Relaxed structures: TiPt2CoSi4

In TiPt2CoSi4, every Ti atom was replaced by Zr or Hf. Each began in the structure of TiPt2CoSi4, and the atoms and the lattice relaxed within its symmetry.

TiPt2CoSi4 (Pm), unstable to distortion according to a learned potential, relaxed in LAK (VASP):
{"group": "Pm", "cell": {"a": 5.434, "b": 3.488, "c": 6.224, "beta": 90.02}, "sites": [["Co", "1b", 0.4941, 0.5, 0.3215], ["Pt", "1a", 0.0001, 0, 0.7757], ["Pt", "1b", 0.9882, 0.5, 0.198], ["Si", "1a", 0.1975, 0, 0.4004], ["Si", "1a", 0.6464, 0, 0.09], ["Si", "1b", 0.3398, 0.5, 0.9576], ["Si", "1b", 0.8277, 0.5, 0.5585], ["Ti", "1a", 0.5062, 0, 0.6982]]}

ZrPt2CoSi4 (Pm), unstable to distortion according to a learned potential, relaxed in LAK (VASP):
{"group": "Pm", "cell": {"a": 6.066, "b": 3.219, "c": 6.397, "beta": 103.01}, "sites": [["Co", "1b", 0.4482, 0.5, 0.3435], ["Pt", "1a", 0.0408, 0, 0.7383], ["Pt", "1b", 0.9794, 0.5, 0.157], ["Si", "1a", 0.186, 0, 0.413], ["Si", "1a", 0.6165, 0, 0.1629], ["Si", "1b", 0.3262, 0.5, 0.9616], ["Si", "1b", 0.8271, 0.5, 0.4863], ["Zr", "1a", 0.5758, 0, 0.7374]]}

HfPt2CoSi4 (Pm), unstable to distortion according to a learned potential, relaxed in PBE (VASP):
{"group": "Pm", "cell": {"a": 5.609, "b": 3.561, "c": 6.162, "beta": 91.03}, "sites": [["Co", "1b", 0.498, 0.5, 0.3307], ["Hf", "1a", 0.5116, 0, 0.6876], ["Pt", "1a", 0.0018, 0, 0.7843], ["Pt", "1b", 0.9797, 0.5, 0.1842], ["Si", "1a", 0.186, 0, 0.3855], ["Si", "1a", 0.6451, 0, 0.1093], ["Si", "1b", 0.3323, 0.5, 0.9627], ["Si", "1b", 0.8455, 0.5, 0.5557]]}

HfPt2CoSi4 (Pm), unstable to distortion according to a learned potential, relaxed in LAK (VASP):
{"group": "Pm", "cell": {"a": 5.606, "b": 3.544, "c": 6.229, "beta": 90.6}, "sites": [["Co", "1b", 0.4981, 0.5, 0.3301], ["Hf", "1a", 0.508, 0, 0.6894], ["Pt", "1a", 0.9988, 0, 0.7745], ["Pt", "1b", 0.9845, 0.5, 0.1894], ["Si", "1a", 0.1844, 0, 0.3895], ["Si", "1a", 0.643, 0, 0.1052], ["Si", "1b", 0.3391, 0.5, 0.97], ["Si", "1b", 0.8442, 0.5, 0.5519]]}

HfPt2CoSi4 (Pm), held on the lattice of TiPt2CoSi4, relaxed in PBE (VASP):
{"group": "Pm", "cell": {"a": 5.457, "b": 3.491, "c": 6.155, "beta": 90.15}, "sites": [["Co", "1b", 0.4957, 0.5, 0.3299], ["Hf", "1a", 0.5077, 0, 0.6862], ["Pt", "1a", 0.0012, 0, 0.7909], ["Pt", "1b", 0.9773, 0.5, 0.1854], ["Si", "1a", 0.1895, 0, 0.383], ["Si", "1a", 0.6441, 0, 0.1023], ["Si", "1b", 0.3361, 0.5, 0.9643], ["Si", "1b", 0.8485, 0.5, 0.5581]]}

HfPt2CoSi4 (Pm), held on the lattice of TiPt2CoSi4, relaxed in LAK (VASP):
{"group": "Pm", "cell": {"a": 5.435, "b": 3.488, "c": 6.223, "beta": 90.0}, "sites": [["Co", "1b", 0.4943, 0.5, 0.3282], ["Hf", "1a", 0.5058, 0, 0.6895], ["Pt", "1a", 0.0004, 0, 0.7817], ["Pt", "1b", 0.9804, 0.5, 0.1911], ["Si", "1a", 0.1898, 0, 0.3856], ["Si", "1a", 0.6429, 0, 0.1001], ["Si", "1b", 0.3387, 0.5, 0.9686], ["Si", "1b", 0.8477, 0.5, 0.5552]]}
